Relaxed structures: InGa5PAs5

In InGa5PAs5, every P atom was replaced by N or Sb. Each began in the structure of InGa5PAs5, and the atoms and the lattice relaxed within its symmetry.

InGa5PAs5 (P3m1), relaxed in PBE (CP2K):
{"group": "P3m1", "cell": {"a": 4.096, "c": 20.146}, "sites": [["As", "1a", 0, 0, 0.6231], ["As", "1b", "1/3", "2/3", 0.2937], ["As", "1b", "1/3", "2/3", 0.7882], ["As", "1c", "2/3", "1/3", 0.4582], ["As", "1c", "2/3", "1/3", 0.952], ["Ga", "1a", 0, 0, 0.4988], ["Ga", "1b", "1/3", "2/3", 0.1697], ["Ga", "1b", "1/3", "2/3", 0.6646], ["Ga", "1c", "2/3", "1/3", 0.3346], ["Ga", "1c", "2/3", "1/3", 0.8288], ["In", "1a", 0, 0, 0.005], ["P", "1a", 0, 0, 0.1333]]}

InGa5NAs5 (P3m1), unstable to distortion according to a learned potential, relaxed in PBE (CP2K):
{"group": "P3m1", "cell": {"a": 4.003, "c": 19.743}, "sites": [["As", "1a", 0, 0, 0.6224], ["As", "1b", "1/3", "2/3", 0.2838], ["As", "1b", "1/3", "2/3", 0.7925], ["As", "1c", "2/3", "1/3", 0.4526], ["As", "1c", "2/3", "1/3", 0.9615], ["Ga", "1a", 0, 0, 0.4957], ["Ga", "1b", "1/3", "2/3", 0.1572], ["Ga", "1b", "1/3", "2/3", 0.6664], ["Ga", "1c", "2/3", "1/3", 0.3264], ["Ga", "1c", "2/3", "1/3", 0.836], ["In", "1a", 0, 0, 0.0226], ["N", "1a", 0, 0, 0.1329]]}

InGa5SbAs5 (P3m1), relaxed in PBEsol (VASP):
{"group": "P3m1", "cell": {"a": 4.109, "c": 20.174}, "sites": [["As", "1a", 0, 0, 0.6234], ["As", "1b", "1/3", "2/3", 0.3029], ["As", "1b", "1/3", "2/3", 0.7837], ["As", "1c", "2/3", "1/3", 0.4632], ["As", "1c", "2/3", "1/3", 0.9433], ["Ga", "1a", 0, 0, 0.5016], ["Ga", "1b", "1/3", "2/3", 0.1818], ["Ga", "1b", "1/3", "2/3", 0.6618], ["Ga", "1c", "2/3", "1/3", 0.3414], ["Ga", "1c", "2/3", "1/3", 0.8219], ["In", "1a", 0, 0, 0.993], ["Sb", "1a", 0, 0, 0.132]]}

InGa5SbAs5 (P3m1), relaxed in PBE (CP2K):
{"group": "P3m1", "cell": {"a": 4.186, "c": 20.524}, "sites": [["As", "1a", 0, 0, 0.6235], ["As", "1b", "1/3", "2/3", 0.3027], ["As", "1b", "1/3", "2/3", 0.7837], ["As", "1c", "2/3", "1/3", 0.4633], ["As", "1c", "2/3", "1/3", 0.9435], ["Ga", "1a", 0, 0, 0.5019], ["Ga", "1b", "1/3", "2/3", 0.1814], ["Ga", "1b", "1/3", "2/3", 0.6617], ["Ga", "1c", "2/3", "1/3", 0.3415], ["Ga", "1c", "2/3", "1/3", 0.8221], ["In", "1a", 0, 0, 0.9926], ["Sb", "1a", 0, 0, 0.132]]}
